Relaxed structures: AgS

Biaxial strain was applied to AgS in the (001) plane. Positive strain is tensile. The atoms and the rest of the lattice relaxed, so that the only stress is the imposed one.

AgS (C2/c), -0.8% biaxial strain in the (001) plane, relaxed in PBEsol (VASP):
{"group": "C2/c", "cell": {"a": 6.006, "b": 4.195, "c": 6.253, "beta": 106.57}, "sites": [["Ag", "4d", 0.25, 0.25, 0.5], ["S", "4e", 0, 0.1236, 0.75]]}

AgS (C2/c), -1.6% biaxial strain in the (001) plane, relaxed in PBEsol (VASP):
{"group": "C2/c", "cell": {"a": 5.955, "b": 4.161, "c": 6.309, "beta": 106.41}, "sites": [["Ag", "4d", 0.25, 0.25, 0.5], ["S", "4e", 0, 0.1252, 0.75]]}

AgS (C2/c), -2.4% biaxial strain in the (001) plane, relaxed in PBEsol (VASP):
{"group": "C2/c", "cell": {"a": 5.907, "b": 4.127, "c": 6.364, "beta": 106.28}, "sites": [["Ag", "4d", 0.25, 0.25, 0.5], ["S", "4e", 0, 0.1269, 0.75]]}

AgS (C2/c), -2.4% biaxial strain in the (001) plane, other dimensions held, relaxed in PBEsol (VASP):
{"group": "C2/c", "cell": {"a": 5.909, "b": 4.127, "c": 6.187, "beta": 106.37}, "sites": [["Ag", "4d", 0.25, 0.25, 0.5], ["S", "4e", 0, 0.1332, 0.75]]}
